Relaxed structures: Sr2NF

Films of Sr2NF with (11-20) faces were cut to different thicknesses. Each has the bulk's composition, and bare surfaces. Indices refer to the conventional cell of the ordered crystal (R-3m). On the cubic axes of the simpler crystal in which N and F aren't told apart, (11-20) is of the type {110}. The in-plane lattice was held at the bulk's, and all atoms relaxed.

Sr2NF (R-3m), relaxed in PBE (GPAW):
{"group": "R-3m", "cell": {"a": 3.789, "c": 18.667}, "sites": [["F", "3a", 0, 0, 0], ["N", "3b", 0, 0, 0.5], ["Sr", "6c", 0, 0, 0.2403]]}

The (11-20) surface of Sr2NF (R-3m), 3.8 Å film, relaxed in PBE (GPAW):
8
Lattice="6.5957 -0.0049 0 -2.1723 6.1932 0 0 0 14.8973" pbc="T T F"
Sr 1.317 1.363 6.571
Sr 3.106 4.826 6.571
F -1.086 3.097 6.843
N 3.298 -0.002 7.03
N 2.212 3.094 7.868
F 0 0 8.054
Sr 4.192 1.729 8.327
Sr 0.231 4.459 8.327

The (11-20) surface of Sr2NF (R-3m), 5.7 Å film, relaxed in PBE (GPAW):
12
Lattice="6.5957 -0.0049 0 -2.1723 6.1932 0 0 0 16.7946" pbc="T T F"
Sr 1.402 1.457 6.571
Sr 3.021 4.731 6.571
N 3.298 -0.002 6.703
F -1.086 3.097 6.773
F 0 0 8.397
Sr 4.334 1.583 8.397
N 2.212 3.094 8.397
Sr 0.089 4.605 8.397
F -1.086 3.097 10.021
N 3.298 -0.002 10.092
Sr 1.402 1.457 10.224
Sr 3.021 4.731 10.224

The (11-20) surface of Sr2NF (R-3m), 7.6 Å film, relaxed in PBE (GPAW):
16
Lattice="6.5957 -0.0049 0 -2.1723 6.1932 0 0 0 18.6919" pbc="T T F"
Sr 1.353 1.453 6.546
Sr 3.07 4.735 6.546
N 3.298 -0.002 6.805
F -1.086 3.097 6.916
N 2.212 3.094 8.141
F 0 0 8.158
Sr 4.253 1.566 8.363
Sr 0.17 4.622 8.363
Sr 1.257 1.525 10.329
Sr 3.167 4.663 10.329
F -1.086 3.097 10.534
N 3.298 -0.002 10.551
F 0 0 11.776
N 2.212 3.094 11.887
Sr 4.156 1.639 12.146
Sr 0.267 4.55 12.146
